Relaxed structures: GeSiO4

In GeSiO4, every Si atom was replaced by Ti or Hf. Each began in the structure of GeSiO4, and the atoms and the lattice relaxed within its symmetry.

GeSiO4 (Cmmm), relaxed in vdW-DF (SIESTA):
{"group": "Cmmm", "cell": {"a": 6.193, "b": 6.269, "c": 2.85}, "sites": [["Ge", "2c", 0, 0.5, 0.5], ["O", "4g", 0.2036, 0.5, 0], ["O", "4j", 0, 0.1838, 0.5], ["Si", "2a", 0, 0, 0]]}

GeTiO4 (Cmmm), relaxed in vdW-DF (SIESTA):
{"group": "Cmmm", "cell": {"a": 6.551, "b": 6.586, "c": 2.969}, "sites": [["Ge", "2c", 0, 0.5, 0.5], ["O", "4h", 0.1958, 0, 0.5], ["O", "4i", 0, 0.3082, 0], ["Ti", "2a", 0, 0, 0]]}

GeHfO4 (Cmmm), relaxed in r2SCAN (our DFT code):
{"group": "Cmmm", "cell": {"a": 6.498, "b": 6.638, "c": 3.047}, "sites": [["Ge", "2c", 0, 0.5, 0.5], ["Hf", "2a", 0, 0, 0], ["O", "4h", 0.2109, 0, 0.5], ["O", "4i", 0, 0.3163, 0]]}

GeTiO4 (Cmmm), held on the lattice of GeSiO4, relaxed in r2SCAN (our DFT code):
{"group": "Cmmm", "cell": {"a": 6.045, "b": 6.111, "c": 2.77}, "sites": [["Ge", "2c", 0, 0.5, 0.5], ["O", "4g", 0.1934, 0.5, 0], ["O", "4j", 0, 0.2047, 0.5], ["Ti", "2a", 0, 0, 0]]}

GeTiO4 (Cmmm), held on the lattice of GeSiO4, relaxed in PBEsol (GPAW):
{"group": "Cmmm", "cell": {"a": 6.084, "b": 6.141, "c": 2.795}, "sites": [["Ge", "2c", 0, 0.5, 0.5], ["O", "4g", 0.1942, 0.5, 0], ["O", "4j", 0, 0.2031, 0.5], ["Ti", "2a", 0, 0, 0]]}
